Relaxed structures: Mg2Pd4In3

One point defect at a time was put into Mg2Pd4In3: Mg-on-Pd antisite (8-fold site); In vacancy (14-fold site). The perfect cell has 36 atoms. Its lattice was held, and the atoms relaxed.

Mg2Pd4In3 (P-3m1), relaxed in PBEsol:
{"group": "P-3m1", "cell": {"a": 4.546, "c": 8.628}, "sites": [["In", "1a", 0, 0, 0], ["In", "2d", "1/3", "2/3", 0.581], ["Mg", "2d", "1/3", "2/3", 0.2092], ["Pd", "2c", 0, 0, 0.3264], ["Pd", "2d", "1/3", "2/3", 0.8947]]}

A neutral Mg-on-Pd antisite (8-fold site) in Mg2Pd4In3 (P-3m1), 36-atom cell, relaxed in r2SCAN:
{"group": "P3m1", "cell": {"a": 9.14, "c": 8.686}, "sites": [["In", "1a", 0, 0, 0.5906], ["In", "1b", "1/3", "2/3", 0.4417], ["In", "1c", "2/3", "1/3", 0.0196], ["In", "3d", 0.1645, 0.3289, 0.9839], ["In", "3d", 0.3161, 0.1581, 0.4151], ["In", "3d", 0.5095, 0.0191, 0.586], ["Mg", "1a", 0, 0, 0.2068], ["Mg", "1b", "1/3", "2/3", 0.1169], ["Mg", "1b", "1/3", "2/3", 0.7813], ["Mg", "3d", 0.3303, 0.1651, 0.7891], ["Mg", "3d", 0.511, 0.0219, 0.2201], ["Pd", "1a", 0, 0, 0.8963], ["Pd", "1c", "2/3", "1/3", 0.3768], ["Pd", "1c", "2/3", "1/3", 0.7129], ["Pd", "3d", 0.0001, 0.5, 0.904], ["Pd", "3d", 0.1708, 0.3415, 0.6497], ["Pd", "3d", 0.174, 0.3479, 0.3025], ["Pd", "3d", 0.3275, 0.1637, 0.102]]}

A neutral Mg-on-Pd antisite (8-fold site) in Mg2Pd4In3 (P-3m1), 36-atom cell, relaxed in PBEsol:
{"group": "P3m1", "cell": {"a": 9.092, "c": 8.628}, "sites": [["In", "1a", 0, 0, 0.5581], ["In", "1b", "1/3", "2/3", 0.9748], ["In", "1c", "2/3", "1/3", 0.4068], ["In", "3d", 0.1774, 0.3547, 0.4131], ["In", "3d", 0.3366, 0.1683, 0.0192], ["In", "3d", 0.5093, 0.0187, 0.5844], ["Mg", "1a", 0, 0, 0.2193], ["Mg", "1a", 0, 0, 0.8831], ["Mg", "1c", "2/3", "1/3", 0.7914], ["Mg", "3d", 0.1779, 0.3558, 0.7778], ["Mg", "3d", 0.5021, 0.0042, 0.2117], ["Pd", "1b", "1/3", "2/3", 0.2815], ["Pd", "1b", "1/3", "2/3", 0.617], ["Pd", "1c", "2/3", "1/3", 0.1005], ["Pd", "3d", 0.168, 0.3359, 0.0944], ["Pd", "3d", 0.3198, 0.1599, 0.6998], ["Pd", "3d", 0.3243, 0.1622, 0.3569], ["Pd", "3d", 0.5037, 0.0075, 0.8986]]}

A neutral In vacancy (14-fold site) in Mg2Pd4In3 (P-3m1), 36-atom cell, relaxed in r2SCAN:
{"group": "P3m1", "cell": {"a": 9.14, "c": 8.686}, "sites": [["In", "1a", 0, 0, 0.5787], ["In", "1c", "2/3", "1/3", 0.9678], ["In", "3d", 0.0624, 0.5312, 0.5582], ["In", "3d", 0.1686, 0.3372, 0.0186], ["In", "3d", 0.3525, 0.1763, 0.416], ["Mg", "1a", 0, 0, 0.2193], ["Mg", "1b", "1/3", "2/3", 0.8265], ["Mg", "3d", 0.0009, 0.5005, 0.2047], ["Mg", "3d", 0.3418, 0.1709, 0.779], ["Pd", "1a", 0, 0, 0.8996], ["Pd", "1b", "1/3", "2/3", 0.1593], ["Pd", "1c", "2/3", "1/3", 0.2791], ["Pd", "1c", "2/3", "1/3", 0.6174], ["Pd", "3d", 0.0009, 0.5005, 0.8808], ["Pd", "3d", 0.1645, 0.3289, 0.7018], ["Pd", "3d", 0.1748, 0.3496, 0.3562], ["Pd", "3d", 0.3358, 0.1679, 0.0959]]}

A neutral In vacancy (14-fold site) in Mg2Pd4In3 (P-3m1), 36-atom cell, relaxed in PBEsol:
{"group": "P3m1", "cell": {"a": 9.092, "c": 8.628}, "sites": [["In", "1b", "1/3", "2/3", 0.0351], ["In", "1c", "2/3", "1/3", 0.4225], ["In", "3d", 0.021, 0.5105, 0.5841], ["In", "3d", 0.1335, 0.2671, 0.4431], ["In", "3d", 0.3277, 0.1639, 0.9796], ["Mg", "1a", 0, 0, 0.171], ["Mg", "1c", "2/3", "1/3", 0.7811], ["Mg", "3d", 0.0087, 0.5044, 0.2227], ["Mg", "3d", 0.1664, 0.3328, 0.7956], ["Pd", "1a", 0, 0, 0.8305], ["Pd", "1b", "1/3", "2/3", 0.3855], ["Pd", "1b", "1/3", "2/3", 0.7234], ["Pd", "1c", "2/3", "1/3", 0.1002], ["Pd", "3d", 0.0033, 0.5016, 0.9057], ["Pd", "3d", 0.1663, 0.3327, 0.1203], ["Pd", "3d", 0.3191, 0.1595, 0.6418], ["Pd", "3d", 0.3381, 0.1691, 0.2969]]}
